Relaxed structures: AgCu6

In AgCu6, one Ag atom in 5 was replaced by Li, In or Au. All runs used one cell of 35 atoms, in which the atoms and the lattice relaxed.

Li substituting for Ag in AgCu6 (I4/mmm), 1 in 5, relaxed in r2SCAN:
{"group": "I4/m", "cell": {"a": 5.794, "c": 25.309}, "sites": [["Ag", "8h", 0.1212, 0.3049, 0.5], ["Cu", "4e", 0, 0, 0.1476], ["Cu", "4e", 0, 0, 0.2838], ["Cu", "4e", 0, 0, 0.4208], ["Cu", "16i", 0.0987, 0.3008, 0.0803], ["Cu", "16i", 0.0994, 0.3001, 0.216], ["Cu", "16i", 0.1007, 0.2987, 0.3519], ["Li", "2a", 0, 0, 0]]}

Li substituting for Ag in AgCu6 (I4/mmm), 1 in 5, relaxed in PBEsol:
{"group": "I4/m", "cell": {"a": 5.769, "c": 25.174}, "sites": [["Ag", "8h", 0.1202, 0.3048, 0.5], ["Cu", "4e", 0, 0, 0.1473], ["Cu", "4e", 0, 0, 0.2839], ["Cu", "4e", 0, 0, 0.4215], ["Cu", "16i", 0.0987, 0.3009, 0.0798], ["Cu", "16i", 0.0994, 0.3001, 0.2159], ["Cu", "16i", 0.1008, 0.2986, 0.3523], ["Li", "2a", 0, 0, 0]]}

Li substituting for Ag in AgCu6 (I4/mmm), 1 in 5, relaxed in HSE06:
{"group": "I4/m", "cell": {"a": 5.892, "c": 25.559}, "sites": [["Ag", "8h", 0.1184, 0.3046, 0.5], ["Cu", "4e", 0, 0, 0.1473], ["Cu", "4e", 0, 0, 0.2838], ["Cu", "4e", 0, 0, 0.4214], ["Cu", "16i", 0.0989, 0.3012, 0.0798], ["Cu", "16i", 0.0994, 0.3001, 0.2159], ["Cu", "16i", 0.101, 0.2985, 0.3521], ["Li", "2a", 0, 0, 0]]}

In substituting for Ag in AgCu6 (I4/mmm), 1 in 5, relaxed in r2SCAN:
{"group": "I4/m", "cell": {"a": 5.934, "c": 24.696}, "sites": [["Ag", "8h", 0.0977, 0.2992, 0.5], ["Cu", "4e", 0, 0, 0.1495], ["Cu", "4e", 0, 0, 0.2834], ["Cu", "4e", 0, 0, 0.4179], ["Cu", "16i", 0.0998, 0.2999, 0.3506], ["Cu", "16i", 0.1001, 0.3, 0.2165], ["Cu", "16i", 0.1009, 0.3014, 0.0824], ["In", "2a", 0, 0, 0]]}

In substituting for Ag in AgCu6 (I4/mmm), 1 in 5, relaxed in PBEsol:
{"group": "I4/m", "cell": {"a": 5.898, "c": 24.634}, "sites": [["Ag", "8h", 0.098, 0.2993, 0.5], ["Cu", "4e", 0, 0, 0.149], ["Cu", "4e", 0, 0, 0.2836], ["Cu", "4e", 0, 0, 0.4186], ["Cu", "16i", 0.1, 0.3, 0.2163], ["Cu", "16i", 0.1, 0.2997, 0.3509], ["Cu", "16i", 0.101, 0.3019, 0.0818], ["In", "2a", 0, 0, 0]]}

In substituting for Ag in AgCu6 (I4/mmm), 1 in 5, relaxed in HSE06:
{"group": "I4/m", "cell": {"a": 6.005, "c": 25.145}, "sites": [["Ag", "8h", 0.098, 0.2992, 0.5], ["Cu", "4e", 0, 0, 0.149], ["Cu", "4e", 0, 0, 0.2836], ["Cu", "4e", 0, 0, 0.4187], ["Cu", "16i", 0.0996, 0.3, 0.351], ["Cu", "16i", 0.1003, 0.3001, 0.2163], ["Cu", "16i", 0.1009, 0.3012, 0.0815], ["In", "2a", 0, 0, 0]]}

Au substituting for Ag in AgCu6 (I4/mmm), 1 in 5, relaxed in r2SCAN:
{"group": "I4/m", "cell": {"a": 5.952, "c": 24.379}, "sites": [["Ag", "8h", 0.0976, 0.2991, 0.5], ["Au", "2a", 0, 0, 0], ["Cu", "4e", 0, 0, 0.1493], ["Cu", "4e", 0, 0, 0.2838], ["Cu", "4e", 0, 0, 0.4184], ["Cu", "16i", 0.0993, 0.3006, 0.3513], ["Cu", "16i", 0.0999, 0.2987, 0.0813], ["Cu", "16i", 0.1004, 0.3001, 0.2163]]}

Au substituting for Ag in AgCu6 (I4/mmm), 1 in 5, relaxed in PBEsol:
{"group": "I4/m", "cell": {"a": 5.909, "c": 24.361}, "sites": [["Ag", "8h", 0.0978, 0.2992, 0.5], ["Au", "2a", 0, 0, 0], ["Cu", "4e", 0, 0, 0.1488], ["Cu", "4e", 0, 0, 0.2839], ["Cu", "4e", 0, 0, 0.4191], ["Cu", "16i", 0.0994, 0.3005, 0.3517], ["Cu", "16i", 0.0999, 0.299, 0.0806], ["Cu", "16i", 0.1003, 0.3001, 0.2162]]}

Au substituting for Ag in AgCu6 (I4/mmm), 1 in 5, relaxed in HSE06:
{"group": "I4/m", "cell": {"a": 6.027, "c": 24.779}, "sites": [["Ag", "8h", 0.0985, 0.2992, 0.5], ["Au", "2a", 0, 0, 0], ["Cu", "4e", 0, 0, 0.1489], ["Cu", "4e", 0, 0, 0.284], ["Cu", "4e", 0, 0, 0.4193], ["Cu", "16i", 0.0991, 0.3006, 0.3518], ["Cu", "16i", 0.0997, 0.2983, 0.0803], ["Cu", "16i", 0.1004, 0.3001, 0.2161]]}
